Relaxed structures: HfTiSi2

Films of HfTiSi2 with (11-20) faces were cut to different thicknesses. Each has the bulk's composition, and bare surfaces. Indices refer to the conventional cell of the ordered crystal (R-3m). The in-plane lattice was held at the bulk's, and all atoms relaxed.

HfTiSi2 (R-3m), relaxed in PBEsol (VASP):
{"group": "R-3m", "cell": {"a": 3.786, "c": 16.577}, "sites": [["Hf", "3a", 0, 0, 0], ["Si", "6c", 0, 0, 0.2432], ["Ti", "3b", 0, 0, 0.5]]}

The (11-20) surface of HfTiSi2 (R-3m), 3.8 Å film, relaxed in PBEsol (VASP):
8
Lattice="5.9414 0.0113 0 -2.4238 6.0927 0 0 0 14.8963" pbc="T T F"
Si 0.971 1.494 6.171
Si 2.546 4.61 6.171
Hf -1.212 3.046 6.836
Ti 2.971 0.006 6.97
Ti 1.759 3.052 7.926
Hf 0 0 8.06
Si 3.758 1.564 8.725
Si -0.241 4.54 8.725

The (11-20) surface of HfTiSi2 (R-3m), 5.7 Å film, relaxed in PBEsol (VASP):
12
Lattice="5.9414 0.0113 0 -2.4238 6.0927 0 0 0 16.7927" pbc="T T F"
Si 1.113 1.703 6.257
Si 2.405 4.401 6.257
Hf -1.212 3.046 6.603
Ti 2.971 0.006 6.73
Hf 0 0 8.396
Si 3.804 1.536 8.396
Ti 1.759 3.052 8.396
Si -0.287 4.568 8.396
Ti 2.971 0.006 10.063
Hf -1.212 3.046 10.19
Si 1.113 1.703 10.536
Si 2.405 4.401 10.536

The (11-20) surface of HfTiSi2 (R-3m), 7.6 Å film, relaxed in PBEsol (VASP):
16
Lattice="5.9414 0.0113 0 -2.4238 6.0927 0 0 0 18.689" pbc="T T F"
Si 1.503 1.911 6.241
Si 2.015 4.193 6.241
Hf -1.212 3.046 6.417
Ti 2.971 0.006 7.264
Hf 0 0 7.475
Ti 1.759 3.052 8.636
Si 4.284 1.839 8.698
Si -0.767 4.265 8.698
Si 0.445 1.219 9.991
Si 3.072 4.885 9.991
Ti 2.971 0.006 10.053
Hf -1.212 3.046 11.214
Ti 1.759 3.052 11.425
Hf 0 0 12.272
Si 3.227 1.147 12.448
Si 0.291 4.957 12.448
